Relaxed structures: HfSnO4

In HfSnO4, a fraction x of the Hf atoms was replaced by Ge. Every composition used one cell of 12 atoms with 2 of these sites, and the atoms and the lattice relaxed.

HfSnO4 (Cmmm), relaxed in PBE (VASP):
{"group": "Cmmm", "cell": {"a": 6.847, "b": 6.897, "c": 3.223}, "sites": [["Hf", "2c", 0, 0.5, 0.5], ["O", "4g", 0.1935, 0.5, 0], ["O", "4j", 0, 0.1952, 0.5], ["Sn", "2a", 0, 0, 0]]}

HfSnO4 (Cmmm), relaxed in PW91 (SIESTA):
{"group": "Cmmm", "cell": {"a": 6.867, "b": 6.927, "c": 3.251}, "sites": [["Hf", "2c", 0, 0.5, 0.5], ["O", "4g", 0.1915, 0.5, 0], ["O", "4j", 0, 0.1962, 0.5], ["Sn", "2a", 0, 0, 0]]}

HfGeSn2O8 (Immm), relaxed in PBE (VASP):
{"group": "Immm", "cell": {"a": 6.326, "b": 6.717, "c": 6.761}, "sites": [["Ge", "2c", 0, 0, 0.5], ["Hf", "2d", 0, 0.5, 0], ["O", "4i", 0, 0, 0.2008], ["O", "4j", 0, 0.5, 0.3022], ["O", "8n", 0.2327, 0.1863, 0.5], ["Sn", "4e", 0.2472, 0.5, 0.5]]}

HfGeSn2O8 (Immm), relaxed in PW91 (SIESTA):
{"group": "Immm", "cell": {"a": 6.407, "b": 6.748, "c": 6.788}, "sites": [["Ge", "2d", 0, 0.5, 0], ["Hf", "2c", 0, 0, 0.5], ["O", "4i", 0, 0, 0.1985], ["O", "4j", 0, 0.5, 0.2993], ["O", "8n", 0.2346, 0.3148, 0], ["Sn", "4e", 0.247, 0, 0]]}
